Relaxed structures: Bi2O2S

In Bi2O2S, a fraction x of the S atoms was replaced by Te. Every composition used one cell of 20 atoms with 4 of these sites, and the atoms and the lattice relaxed.

Bi2O2S (Pnnm), relaxed in r2SCAN (VASP):
{"group": "Pnnm", "cell": {"a": 3.923, "b": 11.969, "c": 3.853}, "sites": [["Bi", "4g", 0.1115, 0.3559, 0], ["O", "4g", 0.0782, 0.2485, 0.5], ["S", "2a", 0, 0, 0]]}

Bi8O8TeS3 (C2/m), relaxed in PBEsol (VASP):
{"group": "C2/m", "cell": {"a": 7.761, "b": 7.723, "c": 12.108, "beta": 92.13}, "sites": [["Bi", "4i", 0.0307, 0.5, 0.3605], ["Bi", "4i", 0.0309, 0, 0.3607], ["Bi", "8j", 0.2398, 0.2501, 0.8492], ["O", "4i", 0.2352, 0.5, 0.7436], ["O", "4i", 0.2361, 0, 0.744], ["O", "8j", 0.0157, 0.2504, 0.2552], ["S", "2b", 0, 0.5, 0], ["S", "4f", 0.25, 0.25, 0.5], ["Te", "2a", 0, 0, 0]]}

Bi4O4TeS (Cmmm), relaxed in r2SCAN (VASP):
{"group": "Cmmm", "cell": {"a": 5.549, "b": 12.459, "c": 5.55}, "sites": [["Bi", "4i", 0, 0.3507, 0], ["Bi", "4j", 0, 0.1496, 0.5], ["O", "8m", 0.25, 0.25, 0.2509], ["S", "2c", 0, 0.5, 0.5], ["Te", "2a", 0, 0, 0]]}

Bi4O4TeS (Cmmm), relaxed in PBEsol (VASP):
{"group": "Cmmm", "cell": {"a": 5.518, "b": 12.301, "c": 5.52}, "sites": [["Bi", "4i", 0, 0.3523, 0], ["Bi", "4j", 0, 0.1479, 0.5], ["O", "8m", 0.25, 0.25, 0.2509], ["S", "2c", 0, 0.5, 0.5], ["Te", "2a", 0, 0, 0]]}

Bi2O2Te (I4/mmm), relaxed in r2SCAN (VASP):
{"group": "I4/mmm", "cell": {"a": 3.992, "c": 12.791}, "sites": [["Bi", "4e", 0, 0, 0.3461], ["O", "4d", 0, 0.5, 0.25], ["Te", "2a", 0, 0, 0]]}
